Relaxed structures: ScNi6C2Te2

Biaxial strain was applied to ScNi6C2Te2 in the (100) plane. Positive strain is tensile. Indices refer to the conventional cell of the ordered crystal (Pm). The atoms and the rest of the lattice relaxed, so that the only stress is the imposed one.

ScNi6C2Te2 (Pm), -1.2% biaxial strain in the (100) plane, relaxed in PBEsol:
{"group": "Pm", "cell": {"a": 6.485, "b": 3.557, "c": 6.95, "beta": 104.91}, "sites": [["C", "1a", 0.3798, 0, 0.541], ["C", "1b", 0.7462, 0.5, 0.7348], ["Ni", "1a", 0.0937, 0, 0.44], ["Ni", "1a", 0.31, 0, 0.7922], ["Ni", "1a", 0.6837, 0, 0.6208], ["Ni", "1b", 0.0108, 0.5, 0.6827], ["Ni", "1b", 0.4275, 0.5, 0.5943], ["Ni", "1b", 0.6192, 0.5, 0.9423], ["Sc", "1a", 0.9351, 0, 0.9741], ["Te", "1b", 0.2913, 0.5, 0.0523], ["Te", "1b", 0.836, 0.5, 0.292]]}

ScNi6C2Te2 (Pm), +1.2% biaxial strain in the (100) plane, relaxed in PBEsol:
{"group": "Pm", "cell": {"a": 6.396, "b": 3.643, "c": 7.119, "beta": 105.95}, "sites": [["C", "1a", 0.3775, 0, 0.5477], ["C", "1b", 0.7447, 0.5, 0.7326], ["Ni", "1a", 0.0863, 0, 0.4461], ["Ni", "1a", 0.3135, 0, 0.7919], ["Ni", "1a", 0.6838, 0, 0.6266], ["Ni", "1b", 0.0098, 0.5, 0.6816], ["Ni", "1b", 0.4243, 0.5, 0.5959], ["Ni", "1b", 0.6243, 0.5, 0.9386], ["Sc", "1a", 0.9361, 0, 0.9755], ["Te", "1b", 0.2922, 0.5, 0.042], ["Te", "1b", 0.8409, 0.5, 0.2882]]}

ScNi6C2Te2 (Pm), +2.4% biaxial strain in the (100) plane, relaxed in PBEsol:
{"group": "Pm", "cell": {"a": 6.351, "b": 3.686, "c": 7.203, "beta": 106.45}, "sites": [["C", "1a", 0.3763, 0, 0.5507], ["C", "1b", 0.7441, 0.5, 0.7317], ["Ni", "1a", 0.0826, 0, 0.4486], ["Ni", "1a", 0.3152, 0, 0.7917], ["Ni", "1a", 0.6841, 0, 0.629], ["Ni", "1b", 0.0093, 0.5, 0.6808], ["Ni", "1b", 0.4228, 0.5, 0.5971], ["Ni", "1b", 0.627, 0.5, 0.9371], ["Sc", "1a", 0.9363, 0, 0.9762], ["Te", "1b", 0.2923, 0.5, 0.0369], ["Te", "1b", 0.8433, 0.5, 0.2868]]}

ScNi6C2Te2 (Pm), +2.4% biaxial strain in the (100) plane, other dimensions held, relaxed in PBEsol:
{"group": "Pm", "cell": {"a": 6.453, "b": 3.686, "c": 7.203, "beta": 105.79}, "sites": [["C", "1a", 0.3772, 0, 0.5528], ["C", "1b", 0.7426, 0.5, 0.732], ["Ni", "1a", 0.0893, 0, 0.4467], ["Ni", "1a", 0.3097, 0, 0.7905], ["Ni", "1a", 0.6794, 0, 0.634], ["Ni", "1b", 0.0037, 0.5, 0.6782], ["Ni", "1b", 0.424, 0.5, 0.6008], ["Ni", "1b", 0.6283, 0.5, 0.9393], ["Sc", "1a", 0.9383, 0, 0.9743], ["Te", "1b", 0.2915, 0.5, 0.0324], ["Te", "1b", 0.8492, 0.5, 0.2857]]}
